Zr3Ta2 (P3m1)

Zr3Ta2 was derived from Ti3Ta2 (P3m1; itself made from Ti by substitution) by replacing Ti by Zr.

VASP relaxed the cell in PBEsol, with PBE PAW potentials (Zr_sv, Ta_pv), a 450 eV cutoff, Gaussian smearing of 0.1 eV. A copy was also relaxed with the machine-learned potential PET-OMAD-S.

Computing times, on virtual CPUs of a shared server
Method | k-points | One run
PBEsol (VASP) | 13×13×2 | 1.9 min on 6 CPUs
PET-OMAD-S | n/a | under 1 s on 1 CPU
One run is the wall time to compute the 10-atom cell from scratch, at fixed geometry with those k-points, plus any analysis of its bands, orbitals and charges, which differs between methods.

A machine-learned potential finds that this structure, once disturbed, distorts and gains at least 91 meV per atom. The density of states is a broadened average over interpolated bands, and can be 20% or more from the value at the Fermi level itself.

data_Zr3Ta2
_symmetry_space_group_name_H-M 'P3m1'
_symmetry_Int_Tables_number 156
_cell_length_a 2.997
_cell_length_b 2.997
_cell_length_c 26.096
_cell_angle_alpha 90
_cell_angle_beta 90
_cell_angle_gamma 120
loop_
_atom_site_label
_atom_site_fract_x
_atom_site_fract_y
_atom_site_fract_z
Zr1 0.6667 0.3333 0.1432
Zr2 0.3333 0.6667 0.2483
Zr3 0.6667 0.3333 0.3538
Zr4 0.3333 0.6667 0.4589
Zr5 0.6667 0.3333 0.7493
Zr6 0.6667 0.3333 0.9459
Ta1 0.3333 0.6667 0.0444
Ta2 0.6667 0.3333 0.5573
Ta3 0.3333 0.6667 0.6512
Ta4 0.3333 0.6667 0.8476

Property | PBEsol | PET-OMAD-S
Formation energy (eV/atom) | 0.214 | 0.175
Volume per atom (Å³) | 20.30 | 20.31
Density of states at E_F (states/eV per atom) | 1.43 | n/a

It has no band gap in PBEsol, and the states at the Fermi level are mainly Zr d and Ta d.

At 0 K, PET-OMAD-S finds it unstable, with imaginary vibration at the zone centre (down to 36i cm⁻¹). In PBEsol it is unstable against its elements.